Relaxed structures: Al4BP5

In Al4BP5, every P atom was replaced by As or Sb. Each began in the structure of Al4BP5, and the atoms and the lattice relaxed within its symmetry.

Al4BP5 (I-4m2), relaxed in HSE06 (VASP):
{"group": "I-4m2", "cell": {"a": 3.702, "c": 27.067}, "sites": [["Al", "4e", 0, 0, 0.1974], ["Al", "4e", 0, 0, 0.4076], ["B", "2a", 0, 0, 0], ["P", "2d", 0, 0.5, 0.75], ["P", "4f", 0, 0.5, 0.1449], ["P", "4f", 0, 0.5, 0.5392]]}

Al4BP5 (I-4m2), relaxed in LAK (VASP):
{"group": "I-4m2", "cell": {"a": 3.733, "c": 27.137}, "sites": [["Al", "4e", 0, 0, 0.1976], ["Al", "4e", 0, 0, 0.4071], ["B", "2a", 0, 0, 0], ["P", "2d", 0, 0.5, 0.75], ["P", "4f", 0, 0.5, 0.1452], ["P", "4f", 0, 0.5, 0.5399]]}

Al4BAs5 (I-4m2), relaxed in PBEsol (VASP):
{"group": "I-4m2", "cell": {"a": 3.864, "c": 28.07}, "sites": [["Al", "4e", 0, 0, 0.1975], ["Al", "4e", 0, 0, 0.4073], ["As", "2d", 0, 0.5, 0.75], ["As", "4f", 0, 0.5, 0.1451], ["As", "4f", 0, 0.5, 0.5396], ["B", "2a", 0, 0, 0]]}

Al4BAs5 (I-4m2), relaxed in r2SCAN (VASP):
{"group": "I-4m2", "cell": {"a": 3.869, "c": 28.019}, "sites": [["Al", "4e", 0, 0, 0.1977], ["Al", "4e", 0, 0, 0.4068], ["As", "2d", 0, 0.5, 0.75], ["As", "4f", 0, 0.5, 0.1454], ["As", "4f", 0, 0.5, 0.5403], ["B", "2a", 0, 0, 0]]}

Al4BSb5 (I-4m2), relaxed in PBEsol (VASP):
{"group": "I-4m2", "cell": {"a": 4.21, "c": 30.359}, "sites": [["Al", "4e", 0, 0, 0.1975], ["Al", "4e", 0, 0, 0.4073], ["B", "2a", 0, 0, 0], ["Sb", "2d", 0, 0.5, 0.75], ["Sb", "4f", 0, 0.5, 0.145], ["Sb", "4f", 0, 0.5, 0.5398]]}

Al4BSb5 (I-4m2), relaxed in r2SCAN (VASP):
{"group": "I-4m2", "cell": {"a": 4.227, "c": 30.43}, "sites": [["Al", "4e", 0, 0, 0.1977], ["Al", "4e", 0, 0, 0.4069], ["B", "2a", 0, 0, 0], ["Sb", "2d", 0, 0.5, 0.75], ["Sb", "4f", 0, 0.5, 0.1453], ["Sb", "4f", 0, 0.5, 0.5405]]}

Al4BSb5 (I-4m2), relaxed in LAK (VASP):
{"group": "I-4m2", "cell": {"a": 4.286, "c": 30.801}, "sites": [["Al", "4e", 0, 0, 0.1977], ["Al", "4e", 0, 0, 0.4066], ["B", "2a", 0, 0, 0], ["Sb", "2d", 0, 0.5, 0.75], ["Sb", "4f", 0, 0.5, 0.1455], ["Sb", "4f", 0, 0.5, 0.5408]]}

Al4BAs5 (I-4m2), held on the lattice of Al4BP5, relaxed in HSE06 (VASP):
{"group": "I-4m2", "cell": {"a": 3.702, "c": 27.068}, "sites": [["Al", "4e", 0, 0, 0.1975], ["Al", "4e", 0, 0, 0.4073], ["As", "2d", 0, 0.5, 0.75], ["As", "4f", 0, 0.5, 0.145], ["As", "4f", 0, 0.5, 0.5394], ["B", "2a", 0, 0, 0]]}

Al4BAs5 (I-4m2), held on the lattice of Al4BP5, relaxed in PBEsol (VASP):
{"group": "I-4m2", "cell": {"a": 3.701, "c": 27.083}, "sites": [["Al", "4e", 0, 0, 0.1974], ["Al", "4e", 0, 0, 0.4076], ["As", "2d", 0, 0.5, 0.75], ["As", "4f", 0, 0.5, 0.1449], ["As", "4f", 0, 0.5, 0.539], ["B", "2a", 0, 0, 0]]}

Al4BAs5 (I-4m2), held on the lattice of Al4BP5, relaxed in r2SCAN (VASP):
{"group": "I-4m2", "cell": {"a": 3.711, "c": 27.048}, "sites": [["Al", "4e", 0, 0, 0.1976], ["Al", "4e", 0, 0, 0.4071], ["As", "2d", 0, 0.5, 0.75], ["As", "4f", 0, 0.5, 0.1452], ["As", "4f", 0, 0.5, 0.5397], ["B", "2a", 0, 0, 0]]}
